Orthorhombic TaNbPt8 from first principles

This crystal was derived from TaAu4 (I4/mmm) by replacing 50% of the Ta by Zr in an ordered pattern, then replacing Au by Pt, then replacing Zr by Nb.

Method
r2SCAN: meta-GGA DFT (our DFT code), gave the structure
HSE06: hybrid DFT (our DFT code), relaxed for itself
PET-OMAD-S: machine-learned potential, relaxed for itself
optB88-vdW: plane-wave DFT (VASP), at the r2SCAN geometry

Computing times, on virtual CPUs of a shared AMD EPYC server
Method | k-points | One run
r2SCAN (our DFT code) | 8×8×8 | 2 min on 1 CPU
r2SCAN (VASP) | 8×8×8 | not given
optB88-vdW (VASP) | 8×8×8 | not given
rMS-RPBEl (VASP) | 8×8×8 | not given
HSE06 (our DFT code) | 8×8×8 | 78 s on 16 CPUs
PET-OMAD-S | n/a | under 1 s on 1 CPU
One run is the wall time to compute the 10-atom cell from scratch, at fixed geometry with those k-points, plus any analysis of its bands, orbitals and charges, which differs between methods.

HSE06 tends to make a metal's bands too wide and its moments too large, so a GGA is often nearer to measurement. The density of states is a broadened average over interpolated bands, and can be 20% or more from the value at the Fermi level itself. A review of the runs doubts the density of states, as the average over energy may be far from the value at the Fermi level itself, and can even change the other way. A review of the runs doubts the density of states, as the k-mesh, or the interpolation on it, may be too coarse.

Properties
Property | r2SCAN | HSE06 | PET-OMAD-S | optB88-vdW
Formation energy (eV/atom) | −0.374 | −0.424 | −0.344 | n/a
Volume per atom (Å³) | 15.68 | 15.53 | 15.38 | n/a
Bulk modulus (GPa) | n/a | n/a | 256 | n/a
Density of states at E_F (states/eV per atom) | 1.13 | 0.75 | n/a | 1.23

It has no band gap in r2SCAN, and the states at the Fermi level are mainly Pt d. It has none in HSE06 either. With 11×11×11 k-points in place of 8×8×8, r2SCAN gives a density of states at E_F of 0.98 states/eV per atom.

Stability
At 0 K, PET-OMAD-S finds no imaginary vibration in a supercell of 40 atoms.

Structure
The crystal is orthorhombic (Cmmm). Its primitive cell in fractional coordinates:
a, b, c = 3.947, 3.949, 10.25 Å; α, β, γ = 78.89°, 90°, 90°
Nb 0 0 0
Ta 0.5 0.5 0
Pt 0 0.7993 0.4014
Pt 0.5 0.2992 0.4017
Pt 0.5 0.7008 0.5983
Pt 0 0.2007 0.5986
Pt 0 0.5971 0.8059
Pt 0.5 0.0971 0.8058
Pt 0.5 0.9029 0.1942
Pt 0 0.4029 0.1941